Relaxed structures: SrCaFeNbO6

In SrCaFeNbO6, every Sr atom was replaced by Ba or Pb. Each began in the structure of SrCaFeNbO6, and the atoms and the lattice relaxed within its symmetry.

SrCaFeNbO6 (F-43m), spin-polarized, not the ground state, unstable to distortion according to a learned potential, relaxed in PBE:
{"group": "F-43m", "cell": {"a": 7.964}, "sites": [["Ca", "4d", 0.25, 0.25, 0.75], ["Fe", "4a", 0, 0, 0], ["Nb", "4b", 0, 0, 0.5], ["O", "24f", 0, 0, 0.2514], ["Sr", "4c", 0.25, 0.25, 0.25]]}

PbCaFeNbO6 (F-43m), spin-polarized, not the ground state, unstable to distortion according to a learned potential, relaxed in PBE:
{"group": "F-43m", "cell": {"a": 7.995}, "sites": [["Ca", "4d", 0.25, 0.25, 0.75], ["Fe", "4a", 0, 0, 0], ["Nb", "4b", 0, 0, 0.5], ["O", "24f", 0, 0, 0.2516], ["Pb", "4c", 0.25, 0.25, 0.25]]}

BaCaFeNbO6 (F-43m), held on the lattice of SrCaFeNbO6, spin-polarized, relaxed in PBE:
{"group": "F-43m", "cell": {"a": 7.964}, "sites": [["Ba", "4c", 0.25, 0.25, 0.25], ["Ca", "4d", 0.25, 0.25, 0.75], ["Fe", "4a", 0, 0, 0], ["Nb", "4b", 0, 0, 0.5], ["O", "24f", 0, 0, 0.2515]]}
